Relaxed structures: Ge3Si3C8

The amount of As in Ge3Si3C8 was varied, by putting it in place of one Ge atom (site 2 of 3) in cells of 56 and 28 atoms. In each cell the atoms and the lattice relaxed.

Ge3Si3C8 (R3m), relaxed in AM05 (VASP):
{"group": "R3m", "cell": {"a": 3.099, "c": 53.099}, "sites": [["C", "3a", 0, 0, 0.1096], ["C", "3a", 0, 0, 0.2851], ["C", "3a", 0, 0, 0.3921], ["C", "3a", 0, 0, 0.5412], ["C", "3a", 0, 0, 0.571], ["C", "3a", 0, 0, 0.6744], ["C", "3a", 0, 0, 0.8229], ["C", "3a", 0, 0, 0.961], ["Ge", "3a", 0, 0, 0.4293], ["Ge", "3a", 0, 0, 0.712], ["Ge", "3a", 0, 0, 0.8604], ["Si", "3a", 0, 0, 0.1448], ["Si", "3a", 0, 0, 0.2497], ["Si", "3a", 0, 0, 0.9964]]}

As substituting for Ge (site 2 of 3) in Ge3Si3C8 (R3m), 8.33% As, relaxed in r2SCAN (our DFT code):
{"group": "R3m", "cell": {"a": 6.188, "c": 52.925}, "sites": [["As", "3a", 0, 0, 0.5707], ["C", "3a", 0, 0, 0.0387], ["C", "3a", 0, 0, 0.1775], ["C", "3a", 0, 0, 0.3254], ["C", "3a", 0, 0, 0.4289], ["C", "3a", 0, 0, 0.4592], ["C", "3a", 0, 0, 0.6073], ["C", "3a", 0, 0, 0.715], ["C", "3a", 0, 0, 0.8906], ["C", "9b", 0.0008, 0.5004, 0.3252], ["C", "9b", 0.0008, 0.5004, 0.7149], ["C", "9b", 0.1667, 0.3334, 0.7927], ["C", "9b", 0.1667, 0.3334, 0.5104], ["C", "9b", 0.1668, 0.3335, 0.7624], ["C", "9b", 0.1669, 0.3338, 0.9412], ["C", "9b", 0.1671, 0.3343, 0.3721], ["C", "9b", 0.1678, 0.3357, 0.2241], ["Ge", "3a", 0, 0, 0.1397], ["Ge", "3a", 0, 0, 0.288], ["Ge", "9b", 0.0001, 0.5001, 0.1396], ["Ge", "9b", 0.0032, 0.5016, 0.571], ["Ge", "9b", 0.1675, 0.3351, 0.6212], ["Si", "3a", 0, 0, 0.0033], ["Si", "3a", 0, 0, 0.7504], ["Si", "3a", 0, 0, 0.8551], ["Si", "9b", 0.0001, 0.5, 0.0034], ["Si", "9b", 0.0002, 0.5001, 0.7503], ["Si", "9b", 0.1674, 0.3347, 0.1882]]}

As substituting for Ge (site 2 of 3) in Ge3Si3C8 (R3m), 8.33% As, relaxed in PBEsol (our DFT code):
{"group": "R3m", "cell": {"a": 6.179, "c": 52.908}, "sites": [["As", "3a", 0, 0, 0.9293], ["C", "3a", 0, 0, 0.041], ["C", "3a", 0, 0, 0.071], ["C", "3a", 0, 0, 0.1746], ["C", "3a", 0, 0, 0.3226], ["C", "3a", 0, 0, 0.4611], ["C", "3a", 0, 0, 0.6095], ["C", "3a", 0, 0, 0.7852], ["C", "3a", 0, 0, 0.8927], ["C", "9b", 0.0001, 0.5, 0.0409], ["C", "9b", 0.0001, 0.5001, 0.323], ["C", "9b", 0.0002, 0.5001, 0.0708], ["C", "9b", 0.0005, 0.5002, 0.8921], ["C", "9b", 0.0009, 0.5004, 0.461], ["C", "9b", 0.0024, 0.5012, 0.6093], ["C", "9b", 0.1671, 0.3341, 0.1186], ["C", "9b", 0.1671, 0.3342, 0.5081], ["Ge", "3a", 0, 0, 0.2119], ["Ge", "3a", 0, 0, 0.3603], ["Ge", "9b", 0.0016, 0.5008, 0.212], ["Ge", "9b", 0.1667, 0.3335, 0.6938], ["Ge", "9b", 0.1682, 0.3365, 0.2623], ["Si", "3a", 0, 0, 0.4966], ["Si", "3a", 0, 0, 0.645], ["Si", "3a", 0, 0, 0.7497], ["Si", "9b", 0.0015, 0.5007, 0.6452], ["Si", "9b", 0.1667, 0.3334, 0.8298], ["Si", "9b", 0.1667, 0.3335, 0.0831]]}

As substituting for Ge (site 2 of 3) in Ge3Si3C8 (R3m), 16.7% As, relaxed in r2SCAN (our DFT code):
28
Lattice="1.5442 2.6746 0 -1.5442 2.6746 0 1.5442 -0.8915 35.4901" pbc="T T T"
Si 1.544 2.675 0.149
C 1.544 2.675 2.024
C 0 3.566 2.527
Si 0 3.566 4.398
C 0 1.783 5.04
C 0 1.783 6.642
Ge 1.544 2.675 7.361
C 1.544 2.675 9.36
Si 0 3.566 9.947
C 0 3.566 11.86
As 0 1.783 12.695
C 0 1.783 14.671
Ge 1.544 2.675 15.407
C 1.544 2.675 17.381
Si 1.544 0.892 17.993
C 1.544 0.892 19.866
C 0 1.783 20.37
Si 0 1.783 22.247
C 1.544 2.675 22.879
C 1.544 2.675 24.482
Ge 1.544 0.892 25.21
C 1.544 0.892 27.19
Si 0 1.783 27.803
C 0 1.783 29.673
Ge 1.544 2.675 30.383
C 1.544 2.675 32.347
Ge 1.544 0.892 33.05
C 1.544 0.892 35.037

As substituting for Ge (site 2 of 3) in Ge3Si3C8 (R3m), 16.7% As, relaxed in PBEsol (our DFT code):
28
Lattice="1.5415 2.6699 0 -1.5415 2.6699 0 1.5415 -0.89 35.4804" pbc="T T T"
Si 1.541 2.67 0.153
C 1.541 2.67 2.033
C 0 3.56 2.523
Si 0 3.56 4.4
C 0 1.78 5.047
C 0 1.78 6.632
Ge 1.541 2.67 7.363
C 1.541 2.67 9.356
Si 0 3.56 9.948
C 0 3.56 11.86
As 0 1.78 12.695
C 0 1.78 14.66
Ge 1.541 2.67 15.405
C 1.541 2.67 17.376
Si 1.541 0.89 17.99
C 1.541 0.89 19.868
C 0 1.78 20.355
Si 0 1.78 22.236
C 1.541 2.67 22.877
C 1.541 2.67 24.462
Ge 1.541 0.89 25.199
C 1.541 0.89 27.176
Si 0 1.78 27.791
C 0 1.78 29.662
Ge 1.541 2.67 30.375
C 1.541 2.67 32.338
Ge 1.541 0.89 33.045
C 1.541 0.89 35.03

As substituting for Ge (site 2 of 3) in Ge3Si3C8 (R3m), 16.7% As, relaxed in AM05 (VASP):
28
Lattice="1.5452 2.6764 0 -1.5452 2.6764 0 1.5452 -0.8921 35.5695" pbc="T T T"
Si 1.545 2.676 0.169
C 1.545 2.676 2.05
C 0 3.569 2.538
Si 0 3.569 4.416
C 0 1.784 5.063
C 0 1.784 6.643
Ge 1.545 2.676 7.388
C 1.545 2.676 9.394
Si 0 3.569 9.98
C 0 3.569 11.892
As 0 1.784 12.724
C 0 1.784 14.68
Ge 1.545 2.676 15.442
C 1.545 2.676 17.426
Si 1.545 0.892 18.035
C 1.545 0.892 19.914
C 0 1.784 20.399
Si 0 1.784 22.281
C 1.545 2.676 22.921
C 1.545 2.676 24.502
Ge 1.545 0.892 25.253
C 1.545 0.892 27.243
Si 0 1.784 27.854
C 0 1.784 29.723
Ge 1.545 2.676 30.448
C 1.545 2.676 32.422
Ge 1.545 0.892 33.14
C 1.545 0.892 35.139
